Sn3MoSe4Te4 (P3m1)

This crystal was modelled from W3MoSe4Te4 (P3m1; itself made from WSe2 by substitution) by replacing W by Sn.

We optimised the atoms and lattice with plane-wave rev-vdW-DF2 in VASP, keeping the symmetry.

Computing times, on virtual CPUs of a shared server
Method | k-points | One run
rev-vdW-DF2 (VASP) | 10×10×1 | not given
r2SCAN (GPAW) | 10×10×1 | 4.8 min on 8 CPUs
HSEsol (VASP) | 6×6×1 | not given
One run is the wall time to compute the 12-atom cell from scratch, at fixed geometry with those k-points, plus any analysis of its bands, orbitals and charges, which differs between methods.

A machine-learned potential finds that this structure, once disturbed, distorts and gains at least 96 meV per atom. The density of states is a broadened average over interpolated bands, and can be 20% or more from the value at the Fermi level itself.

Formation energy (eV/atom): rev-vdW-DF2 gives −0.102
Volume per atom (Å³): rev-vdW-DF2 gives 26.86
Density of states within 0.4 eV of E_F (states/eV per atom): rev-vdW-DF2 gives 0.50

It has no band gap in rev-vdW-DF2, and the states at the Fermi level are mainly Te p and Se p.

The crystal is trigonal (P3m1). Its primitive cell in fractional coordinates:
a, b, c = 3.708, 3.708, 27.064 Å; α, β, γ = 90°, 90°, 120°
Se 0 0 0.8074
Se 0.6667 0.3333 0.6978
Se 0.6667 0.3333 0.0387
Se 0.6667 0.3333 0.18
Mo 0 0 0.6413
Te 0.6667 0.3333 0.5757
Te 0 0 0.9634
Te 0 0 0.2888
Te 0 0 0.4508
Sn 0.6667 0.3333 0.8686
Sn 0 0 0.1173
Sn 0.6667 0.3333 0.3702